Tetragonal Y4TaN5 from first principles

The starting structure is a calculated one from the Alexandria database (agm006131522).

r2SCAN: meta-GGA DFT (our DFT code), gave the structure
PBEsol: plane-wave DFT (our DFT code), relaxed for itself
PET-OMat-S: machine-learned potential, relaxed for itself

Computing times, on virtual CPUs of a shared AMD EPYC server
Method | k-points | One run
r2SCAN (our DFT code) | 7×7×7 | 1.8 min on 1 CPU
r2SCAN (VASP) | 7×7×7 | not given
PBEsol (our DFT code) | 7×7×7 | 61 s on 1 CPU
r2SCAN+D3(BJ) (our DFT code) | 7×7×7 | 1.7 min on 1 CPU
HSE06 (our DFT code) | 7×7×7 | 95 s on 6 CPUs
HSEsol (our DFT code) | 7×7×7 | 95 s on 6 CPUs
PET-OMat-S | n/a | under 1 s on 1 CPU
One run is the wall time to compute the 10-atom cell from scratch, at fixed geometry with those k-points, plus any analysis of its bands, orbitals and charges, which differs between methods.

The density of states is a broadened average over interpolated bands, and can be 20% or more from the value at the Fermi level itself.

The crystal is tetragonal (I4). Its primitive cell in fractional coordinates:
a, b, c = 5.836, 5.836, 5.836 Å; α, β, γ = 99.99°, 99.99°, 130.78°
N 0.9506 0.9506 0
N 0.5956 0.7794 0.3692
N 0.2264 0.5956 0.8162
N 0.4102 0.2264 0.6308
N 0.7794 0.4102 0.1838
Y 0.1008 0.301 0.4027
Y 0.6981 0.1008 0.7998
Y 0.8983 0.6981 0.5973
Y 0.301 0.8983 0.2002
Ta 0.5388 0.5388 0

Property | r2SCAN | PBEsol | PET-OMat-S
Formation energy (eV/atom) | −1.790 | −1.722 | −1.643
Volume per atom (Å³) | 13.69 | 13.34 | 13.78
Bulk modulus (GPa) | n/a | 171 | 150
Density of states at E_F (states/eV per atom) | 0.23 | 0.23 | n/a
Shear modulus (GPa) | n/a | 132 | 116
Debye temperature from elasticity (K) | n/a | 580 | 545
Highest phonon at Γ (cm⁻¹) | n/a | 520 | 502

It has no band gap in r2SCAN, and the states at the Fermi level are mainly Y d and Ta d. It has none in HSE06 or HSEsol either.

At 0 K, PBEsol finds no imaginary vibration at the zone centre.